Relaxed structures: InAl4Sb5

In InAl4Sb5, one Sb atom in 15 (site 5 of 5) was replaced by S, Ge or Sn. All runs used one cell of 30 atoms, in which the atoms and the lattice relaxed.

S substituting for Sb (site 5 of 5) in InAl4Sb5 (Cm), 1 in 15, spin-polarized, relaxed in r2SCAN (VASP):
30
Lattice="-6.5866 -3.8028 0.0157 6.5838 -3.7979 -0.0078 2.1635 1.2491 18.1015" pbc="T T T"
S 0.015 -5.057 0.546
Sb -2.182 -1.26 0.779
Sb 2.208 -1.258 0.772
In -0.032 -5.084 3.524
In 4.376 -5.069 3.605
In 2.186 -1.275 3.605
Sb 2.169 -6.331 4.674
Sb -0.011 -2.555 4.674
Sb 4.383 -2.535 4.692
Al 2.167 -6.341 7.34
Al -0.021 -2.551 7.34
Al 4.363 -2.547 7.355
Sb -2.215 -3.812 8.226
Sb 2.164 -3.817 8.236
Sb -0.019 -0.011 8.218
Al -2.216 -3.815 10.903
Al 2.168 -3.814 10.912
Al 6.562 -3.808 10.888
Sb -0.027 -5.082 11.801
Sb -2.21 -1.282 11.793
Sb 2.175 -1.271 11.785
Al -0.029 -5.083 14.473
Al -2.214 -1.285 14.469
Al 2.17 -1.273 14.461
Sb 4.355 -2.552 15.347
Sb 2.172 -6.331 15.363
Sb -0.01 -2.552 15.363
Al 2.174 -6.189 18.028
Al 0.114 -2.622 18.028
Al 4.234 -2.622 18.012

S substituting for Sb (site 5 of 5) in InAl4Sb5 (Cm), 1 in 15, spin-polarized, relaxed in PBE (VASP):
30
Lattice="-6.666 -3.8486 0.0061 6.6619 -3.8416 -0.003 2.2095 1.2757 18.1896" pbc="T T T"
S -0.003 -5.127 0.605
Sb -2.217 -1.284 0.759
Sb 2.222 -1.275 0.756
In -0.008 -5.13 3.544
In 4.44 -5.123 3.607
In 2.221 -1.281 3.607
Sb 2.215 -6.404 4.687
Sb 0 -2.567 4.687
Sb 4.445 -2.559 4.691
Al 2.204 -6.407 7.38
Al -0.008 -2.576 7.38
Al 4.434 -2.565 7.385
Sb 6.655 -3.844 8.247
Sb -2.229 -3.85 8.254
Sb 2.206 -3.852 8.266
Al 6.653 -3.845 10.949
Al -2.231 -3.852 10.955
Al 2.209 -3.85 10.97
Sb -2.223 -1.291 11.847
Sb 2.213 -1.277 11.844
Sb -0.017 -5.135 11.853
Al -0.021 -5.137 14.549
Al -2.226 -1.293 14.547
Al 2.21 -1.278 14.544
Sb 2.21 -6.393 15.427
Sb 0.007 -2.578 15.427
Sb 4.413 -2.578 15.424
Al 2.206 -6.255 18.112
Al 0.124 -2.65 18.112
Al 4.291 -2.648 18.112

Ge substituting for Sb (site 5 of 5) in InAl4Sb5 (Cm), 1 in 15, relaxed in r2SCAN (VASP):
30
Lattice="-6.5941 -3.8071 -0.0277 6.5973 -3.8126 0.0138 2.2548 1.3018 17.977" pbc="T T T"
Al 2.074 -3.884 -0.002
Ge -0.011 -5.087 0.662
Sb -2.207 -1.275 0.718
Sb 2.19 -1.276 0.732
In 0.022 -5.068 3.277
In -2.179 -1.261 3.524
In 2.216 -1.258 3.537
Sb 2.159 -6.316 4.608
Sb 0.011 -2.594 4.608
Sb 4.453 -2.51 4.621
Al 2.233 -6.323 7.268
Al 0.041 -2.526 7.268
Al 4.446 -2.514 7.282
Sb -2.167 -3.786 8.134
Sb 0.035 0.014 8.148
Sb 2.24 -3.788 8.15
Al -2.16 -3.785 10.817
Al 2.241 -3.787 10.835
Al 0.039 0.02 10.831
Sb 0.034 -5.061 11.688
Sb -2.163 -1.25 11.693
Sb 2.233 -1.25 11.707
Al 0.047 -5.054 14.379
Al 4.44 -5.055 14.395
Al 2.242 -1.249 14.395
Sb -4.358 -2.516 15.235
Sb 0.039 -2.518 15.249
Sb 4.436 -2.52 15.266
Al 2.255 -6.178 17.954
Al 0.178 -2.58 17.954

Ge substituting for Sb (site 5 of 5) in InAl4Sb5 (Cm), 1 in 15, relaxed in PBE (VASP):
30
Lattice="-6.6501 -3.8395 -0.0311 6.6532 -3.8447 0.0156 2.2805 1.3166 18.1301" pbc="T T T"
Ge -0.012 -5.131 0.648
Sb -2.226 -1.286 0.718
Sb 2.207 -1.287 0.733
In 0.022 -5.111 3.295
In -2.197 -1.272 3.555
In 2.234 -1.269 3.571
Sb 2.172 -6.367 4.654
Sb 0.009 -2.621 4.654
Sb 4.493 -2.53 4.668
Al 2.256 -6.375 7.336
Al 0.044 -2.545 7.336
Al 4.487 -2.534 7.351
Sb -2.183 -3.816 8.206
Sb 2.262 -3.818 8.223
Sb 0.038 0.016 8.222
Al -2.173 -3.814 10.91
Al 2.266 -3.816 10.928
Al 0.045 0.023 10.925
Sb 0.041 -5.101 11.786
Sb -2.176 -1.257 11.792
Sb 2.258 -1.258 11.807
Al 0.056 -5.092 14.497
Al 4.483 -5.093 14.515
Al 2.268 -1.257 14.515
Sb -4.389 -2.535 15.359
Sb 0.044 -2.535 15.375
Sb 4.482 -2.537 15.393
Al 2.28 -6.233 18.099
Al 0.179 -2.595 18.099
Al 4.377 -2.597 18.122

Sn substituting for Sb (site 5 of 5) in InAl4Sb5 (Cm), 1 in 15, relaxed in r2SCAN (VASP):
30
Lattice="-6.633 -3.8296 -0.0279 6.6363 -3.8352 0.0139 2.268 1.3094 18.0529" pbc="T T T"
Sn -0.013 -5.118 0.689
Sb -2.217 -1.279 0.74
Sb 2.207 -1.282 0.754
In 0.03 -5.094 3.462
In -2.191 -1.269 3.561
In 2.229 -1.265 3.575
Sb 2.207 -6.37 4.664
Sb 0.013 -2.571 4.664
Sb 4.455 -2.539 4.668
Al -4.38 -2.534 7.31
Al 0.039 -2.528 7.324
Al 4.464 -2.534 7.332
Sb -2.172 -3.813 8.179
Sb 2.247 -3.814 8.184
Sb 6.671 -3.812 8.207
Al -2.173 -3.811 10.862
Al 2.25 -3.812 10.867
Al 6.673 -3.813 10.89
Sb 0.037 -5.09 11.726
Sb 4.455 -5.091 11.734
Sb 2.245 -1.263 11.734
Al 0.049 -5.083 14.416
Al 4.457 -5.085 14.421
Al 2.251 -1.264 14.421
Sb -4.386 -2.547 15.255
Sb 0.025 -2.527 15.269
Sb 4.466 -2.533 15.29
Al 2.273 -6.341 17.968
Al 0.071 -2.528 17.968
Al 4.469 -2.531 17.996

Sn substituting for Sb (site 5 of 5) in InAl4Sb5 (Cm), 1 in 15, relaxed in PBE (VASP):
30
Lattice="-6.6896 -3.8622 -0.0347 6.6925 -3.8674 0.0173 2.3008 1.3284 18.2042" pbc="T T T"
Sn -0.014 -5.162 0.679
Sb -2.237 -1.292 0.735
Sb 2.223 -1.293 0.752
In 0.033 -5.135 3.483
In -2.209 -1.279 3.588
In 2.249 -1.275 3.605
Sb 2.223 -6.422 4.708
Sb 0.013 -2.595 4.708
Sb 4.494 -2.559 4.715
Al -4.41 -2.552 7.373
Al 4.509 -2.551 7.402
Al 0.046 -2.544 7.39
Sb -2.184 -3.842 8.248
Sb 2.272 -3.843 8.255
Sb 6.734 -3.84 8.283
Al -2.181 -3.837 10.952
Al 2.28 -3.838 10.959
Al 6.74 -3.839 10.986
Sb 0.047 -5.127 11.822
Sb 4.502 -5.128 11.833
Sb 2.274 -1.269 11.833
Al 0.062 -5.119 14.532
Al 4.506 -5.121 14.54
Al 2.282 -1.269 14.54
Sb -4.411 -2.563 15.374
Sb 0.035 -2.54 15.391
Sb 4.516 -2.547 15.417
Al 2.304 -6.389 18.11
Al 0.083 -2.541 18.11
Al 4.523 -2.543 18.143
